Crystal record: ScPtNiGa (P63mc)

The starting structure is a calculated one from the Open Quantum Materials Database.

Our DFT code relaxed the cell in r2SCAN, with our DFT code's soft PAW datasets, plane waves to 500 eV, Gaussian smearing of 0.1 eV. That geometry also served for the hybrid HSE06 (our DFT code) and the hybrid HISS+SOC (our DFT code). A copy was also relaxed with PBEsol (our DFT code).

Computing times, on virtual CPUs of a shared Intel Xeon server
Method | k-points | One run
r2SCAN (our DFT code) | 10×10×4 | 2.4 min on 1 CPU
r2SCAN (VASP) | 10×10×4 | not given
PBEsol (our DFT code) | 10×10×4 | 97 s on 1 CPU
r2SCAN+rVV10 (our DFT code) | 10×10×4 | 2.7 min on 1 CPU
HSE06 (our DFT code) | 10×10×4 | 2.6 min on 8 CPUs
HISS+SOC (our DFT code) | 10×10×4 | 12 min on 16 CPUs
One run is the wall time to compute the 8-atom cell from scratch, at fixed geometry with those k-points, plus any analysis of its bands, orbitals and charges, which differs between methods.

The properties listed below are for a state with no moment on Ni. HSE06 tends to make a metal's bands too wide and its moments too large, so a GGA is often nearer to measurement. HISS+SOC tends to make a metal's bands too wide and its moments too large, so a GGA is often nearer to measurement. HISS is a doubly range-separated hybrid on PBE, with exact exchange only at middle range. The density of states is a broadened average over interpolated bands, and can be 20% or more from the value at the Fermi level itself.

The crystal is hexagonal (P63mc). Its primitive cell in extended XYZ format, in Å:
8
Lattice="4.1764 0 0 -2.0882 3.6169 0 0 0 8.3132" pbc="T T T"
Sc 0 2.411 8.307
Sc 2.088 1.206 4.15
Ni 0 2.411 2.764
Ni 2.088 1.206 6.92
Ga 0 0 2.152
Ga 0 0 6.309
Pt 0 2.411 5.484
Pt 2.088 1.206 1.327

Formation energy (eV/atom): r2SCAN gives −0.864, PBEsol gives −0.828
Volume per atom (Å³): r2SCAN gives 15.70, PBEsol gives 15.43
Bulk modulus (GPa): PBEsol gives 149
Density of states at E_F (states/eV per atom): r2SCAN gives 0.63, HSE06 gives 0.54, PBEsol gives 0.65, HISS+SOC gives 0.49
Shear modulus (GPa): PBEsol gives 47
Debye temperature from elasticity (K): PBEsol gives 294
Highest phonon at Γ (cm⁻¹): PBEsol gives 238

It has no band gap in r2SCAN. It has none in HSE06 or HISS+SOC either.

At 0 K, PBEsol finds no imaginary vibration at the zone centre.